Orthorhombic Al3B5Ge from first principles

Al3B5Ge was modelled from Mg3B5C (Amm2; itself made from MgB2 by substitution) by replacing Mg by Al, then replacing C by Ge.

PBE: plane-wave DFT (VASP), gave the structure
PET-MAD-S 1.6: machine-learned potential, relaxed for itself

Computing times, on virtual CPUs of a shared server
Method | k-points | One run
PBE (VASP) | 11×9×11 | not given
r2SCAN+D3(BJ) (GPAW) | 11×9×11 | 7.2 min on 4 CPUs
PET-MAD-S 1.6 | n/a | under 1 s on 1 CPU
One run is the wall time to compute the 9-atom cell from scratch, at fixed geometry with those k-points, plus any analysis of its bands, orbitals and charges, which differs between methods.

A machine-learned potential finds that this structure, once disturbed, distorts and gains at least 48 meV per atom. The density of states is a broadened average over interpolated bands, and can be 20% or more from the value at the Fermi level itself.

data_Al3B5Ge
_symmetry_space_group_name_H-M 'Amm2'
_symmetry_Int_Tables_number 38
_cell_length_a 3.572
_cell_length_b 3.116
_cell_length_c 17.017
_cell_angle_alpha 90
_cell_angle_beta 90
_cell_angle_gamma 90
loop_
_atom_site_label
_atom_site_fract_x
_atom_site_fract_y
_atom_site_fract_z
B1 0.5 0 0.4342
B2 0.5 0 0.8842
B3 0.5 0 0.7824
B4 0.5 0 0.2328
B5 0.5 0 0.1328
Ge1 0.5 0 0.5592
Al1 0 0 0.9667
Al2 0 0 0.3262
Al3 0 0 0.6815

At 0 K, PET-MAD-S 1.6 finds it unstable against strain. In PBE it is unstable against its elements.

Method | Formation energy (eV/atom) | Volume per atom (Å³) | Density of states at E_F (states/eV per atom)
PBE | 0.262 | 10.52 | 0.19
PET-MAD-S 1.6 | 0.260 | 9.95 | n/a

It has no band gap in PBE.